Relaxed structures: Pd3P2S8

Sheets with different numbers of (0001) layers were taken from layered Pd3P2S8, stacked as in the bulk. Each sheet stands free in vacuum, and its atoms and in-plane lattice relaxed.

Pd3P2S8 (P-3m1), relaxed in LDA (SIESTA):
{"group": "P-3m1", "cell": {"a": 6.665, "c": 7.142}, "sites": [["P", "2d", "1/3", "2/3", 0.3459], ["Pd", "3e", 0, 0.5, 0], ["S", "2d", "1/3", "2/3", 0.6161], ["S", "6i", 0.1741, 0.3483, 0.1923]]}

A sheet of Pd3P2S8 (P-3m1), 1 layer, relaxed in r2SCAN+D3(BJ) (VASP):
13
Lattice="6.8243 0 0 -3.4121 5.91 0 0 0 21.7125" pbc="T T F"
S 3.412 1.97 6.526
P 3.412 1.97 8.413
S 1.833 1.058 9.487
S 4.992 1.058 9.487
S 3.412 3.794 9.487
Pd 3.412 0 10.856
Pd -1.706 2.955 10.856
Pd 1.706 2.955 10.856
S 0 2.116 12.225
S -1.579 4.852 12.225
S 1.579 4.852 12.225
P 0 3.94 13.3
S 0 3.94 15.186

A sheet of Pd3P2S8 (P-3m1), 1 layer, relaxed in LDA (SIESTA):
13
Lattice="6.6568 0 0 -3.3284 5.765 0 0 0 21.7125" pbc="T T F"
S 3.328 1.922 6.471
P 3.328 1.922 8.376
S 1.742 1.006 9.484
S 4.915 1.006 9.484
S 3.328 3.754 9.484
Pd 3.328 0 10.856
Pd -1.664 2.882 10.856
Pd 1.664 2.882 10.856
S 0 2.011 12.229
S -1.587 4.759 12.229
S 1.587 4.759 12.229
P 0 3.843 13.336
S 0 3.843 15.242

A sheet of Pd3P2S8 (P-3m1), 2 layers, relaxed in r2SCAN+D3(BJ) (VASP):
26
Lattice="6.8379 0 0 -3.419 5.9218 0 0 0 28.9642" pbc="T T F"
S 3.419 1.974 6.504
P 3.419 1.974 8.391
S 1.84 1.062 9.466
S 4.998 1.062 9.466
S 3.419 3.797 9.466
Pd 3.419 0.004 10.834
Pd 1.713 2.959 10.834
Pd 5.125 2.959 10.834
S 0 2.12 12.198
S -1.583 4.862 12.198
S 1.583 4.862 12.198
P 0 3.948 13.252
S 3.419 1.974 13.81
S 0 3.948 15.155
P 3.419 1.974 15.713
S 1.836 1.06 16.766
S 5.002 1.06 16.766
S 3.419 3.802 16.766
Pd -1.706 2.963 18.131
Pd 1.706 2.963 18.131
Pd 0 5.918 18.131
S 0 2.124 19.499
S -1.579 4.86 19.499
S 1.579 4.86 19.499
P 0 3.948 20.574
S 0 3.948 22.46

A sheet of Pd3P2S8 (P-3m1), 2 layers, relaxed in LDA (SIESTA):
26
Lattice="6.6633 0 0 -3.3317 5.7706 0 0 0 28.9642" pbc="T T F"
S 3.332 1.924 6.521
P 3.332 1.924 8.426
S 1.745 1.007 9.534
S 4.918 1.007 9.534
S 3.332 3.756 9.534
Pd 3.332 0.008 10.912
Pd 1.673 2.881 10.912
Pd 4.991 2.881 10.912
S 0 2.01 12.278
S -1.591 4.766 12.278
S 1.591 4.766 12.278
P 0 3.847 13.375
S 3.332 1.924 13.66
S 0 3.847 15.304
P 3.332 1.924 15.589
S 1.74 1.005 16.686
S 4.923 1.005 16.686
S 3.332 3.761 16.686
Pd -1.659 2.889 18.052
Pd 1.659 2.889 18.052
Pd 0 5.763 18.052
S 0 2.015 19.43
S -1.587 4.763 19.43
S 1.587 4.763 19.43
P 0 3.847 20.538
S 0 3.847 22.444
